Relaxed structures: CdS

In CdS, one Cd atom in 18 was replaced by In or Au. All runs used one cell of 36 atoms, in which the atoms and the lattice relaxed.

Au substituting for Cd in CdS (P63mc), 1 in 18, spin-polarized, relaxed in r2SCAN (VASP):
36
Lattice="-0.1082 7.1833 6.7289 -6.1668 3.6853 -6.7289 -6.248 -3.6073 6.8456" pbc="T T T"
S -8.226 2.506 -4.137
S -4.042 2.616 -4.095
S -6.038 6.073 -4.095
S -10.405 1.248 -0.774
S -6.253 1.182 -0.806
S -2.064 1.212 -0.791
S -4.352 4.742 -0.781
S -8.386 4.876 -0.806
S -6.265 8.489 -0.791
Cd -8.312 2.456 -0.062
Cd -4.171 2.334 0.052
Cd -6.347 6.103 0.051
S -8.321 2.451 2.496
S -2.156 6.01 2.518
S -6.232 -1.199 2.586
S -4.17 2.397 2.595
S -10.437 6.085 2.586
S -6.292 6.072 2.595
Cd -6.274 1.194 3.414
Cd -2.013 1.247 3.378
Cd -4.225 4.816 3.386
Cd -8.386 4.852 3.414
Cd -6.209 8.516 3.378
Au -10.028 1.465 3.799
S -4.261 4.795 5.935
S -6.372 1.171 5.967
S -8.455 4.778 5.967
Cd -8.456 2.373 6.804
Cd -4.298 2.393 6.768
Cd -6.359 5.963 6.768
Cd -2.182 5.995 6.774
Cd -6.23 -1.196 6.938
Cd -10.434 6.085 6.938
Cd -4.252 4.8 10.141
Cd -6.324 1.191 10.222
Cd -8.413 4.81 10.222

Au substituting for Cd in CdS (P63mc), 1 in 18, spin-polarized, relaxed in PBEsol (VASP):
36
Lattice="-0.1025 7.1158 6.6807 -6.1112 3.6467 -6.6807 -6.1882 -3.5728 6.7915" pbc="T T T"
S -8.15 2.479 -4.109
S -4.012 2.584 -4.073
S -5.99 6.009 -4.073
S -10.3 1.237 -0.758
S -6.188 1.173 -0.801
S -2.049 1.203 -0.788
S -4.287 4.709 -0.798
S -8.3 4.831 -0.801
S -6.204 8.4 -0.788
Cd -8.222 2.437 -0.04
Cd -4.132 2.335 0.051
Cd -6.265 6.03 0.051
S -8.248 2.422 2.491
S -2.13 5.954 2.499
S -6.171 -1.186 2.572
S -4.131 2.377 2.574
S -10.334 6.025 2.572
S -6.229 6.01 2.574
Cd -6.219 1.19 3.391
Cd -2 1.236 3.356
Cd -8.3 4.795 3.391
Cd -4.178 4.772 3.366
Cd -6.151 8.426 3.356
Au -10.02 1.399 3.679
S -6.304 1.166 5.922
S -8.364 4.734 5.922
S -4.214 4.751 5.893
Cd -4.249 2.373 6.728
Cd -6.291 5.91 6.728
Cd -2.154 5.94 6.727
Cd -8.374 2.349 6.75
Cd -6.177 -1.18 6.879
Cd -10.332 6.017 6.879
Cd -6.262 1.178 10.145
Cd -8.332 4.764 10.145
Cd -4.204 4.757 10.082
